Relaxed structures: Ge3Se2Te

In Ge3Se2Te, every Ge atom was replaced by Cd, Sn or Pb. Each began in the structure of Ge3Se2Te, and the atoms and the lattice relaxed within its symmetry.

Ge3Se2Te (P2/m), unstable to distortion according to a learned potential, relaxed in PBEsol (VASP):
{"group": "P2/m", "cell": {"a": 6.958, "b": 4.018, "c": 9.845, "beta": 90.05}, "sites": [["Ge", "1a", 0, 0, 0], ["Ge", "1e", 0.5, 0.5, 0], ["Ge", "2m", 0.3418, 0, 0.3433], ["Ge", "2n", 0.1752, 0.5, 0.662], ["Se", "1c", 0, 0, 0.5], ["Se", "1h", 0.5, 0.5, 0.5], ["Se", "2m", 0.3335, 0, 0.8331], ["Te", "2n", 0.1669, 0.5, 0.174]]}

Cd3Se2Te (P2/m), unstable to distortion according to a learned potential, relaxed in r2SCAN (VASP):
{"group": "P2/m", "cell": {"a": 7.164, "b": 4.113, "c": 10.159, "beta": 90.19}, "sites": [["Cd", "1a", 0, 0, 0], ["Cd", "1e", 0.5, 0.5, 0], ["Cd", "2m", 0.3456, 0, 0.6561], ["Cd", "2n", 0.1777, 0.5, 0.3377], ["Se", "1c", 0, 0, 0.5], ["Se", "1h", 0.5, 0.5, 0.5], ["Se", "2m", 0.3274, 0, 0.1795], ["Te", "2n", 0.1786, 0.5, 0.8352]]}

Cd3Se2Te (P2/m), unstable to distortion according to a learned potential, relaxed in PBEsol (VASP):
{"group": "P2/m", "cell": {"a": 7.086, "b": 4.052, "c": 10.05, "beta": 90.17}, "sites": [["Cd", "1a", 0, 0, 0], ["Cd", "1e", 0.5, 0.5, 0], ["Cd", "2m", 0.3449, 0, 0.6557], ["Cd", "2n", 0.1771, 0.5, 0.337], ["Se", "1c", 0, 0, 0.5], ["Se", "1h", 0.5, 0.5, 0.5], ["Se", "2m", 0.3339, 0, 0.1758], ["Te", "2n", 0.1722, 0.5, 0.8328]]}

Sn3Se2Te (P2/m), unstable to distortion according to a learned potential, relaxed in PBEsol (VASP):
{"group": "P2/m", "cell": {"a": 7.431, "b": 4.293, "c": 10.51, "beta": 90.07}, "sites": [["Se", "1c", 0, 0, 0.5], ["Se", "1h", 0.5, 0.5, 0.5], ["Se", "2m", 0.3333, 0, 0.8333], ["Sn", "1a", 0, 0, 0], ["Sn", "1e", 0.5, 0.5, 0], ["Sn", "2m", 0.3426, 0, 0.3435], ["Sn", "2n", 0.1754, 0.5, 0.6618], ["Te", "2n", 0.1668, 0.5, 0.1743]]}

Pb3Se2Te (P2/m), relaxed in r2SCAN (VASP):
{"group": "P2/m", "cell": {"a": 7.718, "b": 4.457, "c": 10.916, "beta": 90.03}, "sites": [["Pb", "1a", 0, 0, 0], ["Pb", "1e", 0.5, 0.5, 0], ["Pb", "2m", 0.3418, 0, 0.3429], ["Pb", "2n", 0.175, 0.5, 0.6622], ["Se", "1c", 0, 0, 0.5], ["Se", "1h", 0.5, 0.5, 0.5], ["Se", "2m", 0.3335, 0, 0.8329], ["Te", "2n", 0.1668, 0.5, 0.1734]]}

Pb3Se2Te (P2/m), relaxed in PBEsol (VASP):
{"group": "P2/m", "cell": {"a": 7.618, "b": 4.401, "c": 10.775, "beta": 90.03}, "sites": [["Pb", "1a", 0, 0, 0], ["Pb", "1e", 0.5, 0.5, 0], ["Pb", "2m", 0.3421, 0, 0.3431], ["Pb", "2n", 0.1753, 0.5, 0.6621], ["Se", "1c", 0, 0, 0.5], ["Se", "1h", 0.5, 0.5, 0.5], ["Se", "2m", 0.3334, 0, 0.8332], ["Te", "2n", 0.1667, 0.5, 0.1737]]}

Sn3Se2Te (P2/m), held on the lattice of Ge3Se2Te, relaxed in r2SCAN (VASP):
{"group": "P2/m", "cell": {"a": 7.022, "b": 4.064, "c": 9.941, "beta": 90.04}, "sites": [["Se", "1c", 0, 0, 0.5], ["Se", "1h", 0.5, 0.5, 0.5], ["Se", "2m", 0.3333, 0, 0.1664], ["Sn", "1a", 0, 0, 0], ["Sn", "1e", 0.5, 0.5, 0], ["Sn", "2m", 0.3434, 0, 0.656], ["Sn", "2n", 0.1763, 0.5, 0.3385], ["Te", "2n", 0.1668, 0.5, 0.8247]]}

Sn3Se2Te (P2/m), held on the lattice of Ge3Se2Te, relaxed in PBEsol (VASP):
{"group": "P2/m", "cell": {"a": 6.95, "b": 4.022, "c": 9.845, "beta": 90.05}, "sites": [["Se", "1c", 0, 0, 0.5], ["Se", "1h", 0.5, 0.5, 0.5], ["Se", "2m", 0.3333, 0, 0.1663], ["Sn", "1a", 0, 0, 0], ["Sn", "1e", 0.5, 0.5, 0], ["Sn", "2m", 0.3442, 0, 0.6554], ["Sn", "2n", 0.1769, 0.5, 0.3388], ["Te", "2n", 0.1669, 0.5, 0.8242]]}
